Relaxed structures: ZnRuP2

Biaxial strain was applied to ZnRuP2 in the (0001) plane. Positive strain is tensile. Indices refer to the conventional cell of the ordered crystal (R3m). On the cubic axes of the simpler crystal in which Ru and Zn aren't told apart, (0001) is of the type {111}. The atoms and the rest of the lattice relaxed, so that the only stress is the imposed one.

ZnRuP2 (R3m), +0.8% biaxial strain in the (0001) plane, relaxed in PBEsol (GPAW):
{"group": "R3m", "cell": {"a": 3.752, "c": 18.266}, "sites": [["P", "3a", 0, 0, 0.3688], ["P", "3a", 0, 0, 0.8793], ["Ru", "3a", 0, 0, 0.0017], ["Zn", "3a", 0, 0, 0.5003]]}

ZnRuP2 (R3m), +1.6% biaxial strain in the (0001) plane, relaxed in PBEsol (GPAW):
{"group": "R3m", "cell": {"a": 3.782, "c": 18.107}, "sites": [["P", "3a", 0, 0, 0.368], ["P", "3a", 0, 0, 0.8788], ["Ru", "3a", 0, 0, 0.0021], ["Zn", "3a", 0, 0, 0.501]]}

ZnRuP2 (R3m), +2.4% biaxial strain in the (0001) plane, relaxed in PBEsol (GPAW):
{"group": "R3m", "cell": {"a": 3.811, "c": 17.936}, "sites": [["P", "3a", 0, 0, 0.1216], ["P", "3a", 0, 0, 0.6329], ["Ru", "3a", 0, 0, 0.9973], ["Zn", "3a", 0, 0, 0.4983]]}

ZnRuP2 (R3m), +2.4% biaxial strain in the (0001) plane, other dimensions held, relaxed in PBEsol (GPAW):
{"group": "R3m", "cell": {"a": 3.811, "c": 18.418}, "sites": [["P", "3a", 0, 0, 0.1202], ["P", "3a", 0, 0, 0.6325], ["Ru", "3a", 0, 0, 0.9983], ["Zn", "3a", 0, 0, 0.499]]}
